Crystal record: BaAg2SiSe2Te2 (C2)

The starting structure is a calculated one from the Open Quantum Materials Database.

The geometry is from HSE06 (our DFT code, 420 eV cutoff) under symmetry constraints. Single-point runs followed with r2SCAN+rVV10+SOC (our DFT code). Values from r2SCAN (our DFT code) follow a separate relaxation.

Computing times, on virtual CPUs of a shared AMD EPYC server
Method | k-points | One run
HSE06 (our DFT code) | 4×4×5 | 98 s on 4 CPUs
HSE06 (VASP) | 3×3×3 | not given
r2SCAN (our DFT code) | 4×4×5 | 2 min on 1 CPU
r2SCAN+rVV10+SOC (our DFT code) | 4×4×5 | 2.1 min on 2 CPUs
TASK (VASP) | 4×4×5 | not given
HISS (our DFT code) | 3×3×3 | 1.8 min on 1 CPU
One run is the wall time to compute the 8-atom cell from scratch, at fixed geometry with those k-points, plus any analysis of its bands, orbitals and charges, which differs between methods. Semilocal runs correct the energies, forces and stresses of HSE06 (VASP) for a coarse k-mesh, and a single run's time leaves them out.

data_BaAg2SiSe2Te2
_symmetry_space_group_name_H-M 'C2'
_symmetry_Int_Tables_number 5
_cell_length_a 10.234
_cell_length_b 8.566
_cell_length_c 7.273
_cell_angle_alpha 90
_cell_angle_beta 131.95
_cell_angle_gamma 90
loop_
_atom_site_label
_atom_site_fract_x
_atom_site_fract_y
_atom_site_fract_z
Si1 0 0.1511 0.5
Se1 0.1764 0.0043 0.483
Ag1 0 0.9839 0
Ag2 0 0.3714 0
Te1 0.306 0.8213 0.1213
Ba1 0 0.6707 0.5

Ba has 4 Se at 3.43 to 3.53 and 4 Te at 3.60 to 3.63 Å; Si has 2 Se at 2.27 and 2 Te at 2.52 Å.

Property | HSE06 | r2SCAN | r2SCAN+rVV10+SOC
Band gap (eV) | 1.22 | 0.65 | 0.77
Formation energy (eV/atom) | −0.788 | −0.777 | n/a
Volume per atom (Å³) | 29.64 | 29.43 | n/a
Harmonic-mean electron mass (m_e) | n/a | 0.441 | 0.452
Harmonic-mean hole mass (m_e) | n/a | 0.37 | 0.38

In HSE06 the gap is direct. LDA in the program VASP disagrees on the harmonic-mean electron mass, giving 0.171 m_e. PBEsol in our DFT code disagrees on the band gap, giving 0.14 eV.

At 0 K, PBEsol in our DFT code finds a vibration that is very soft or unstable.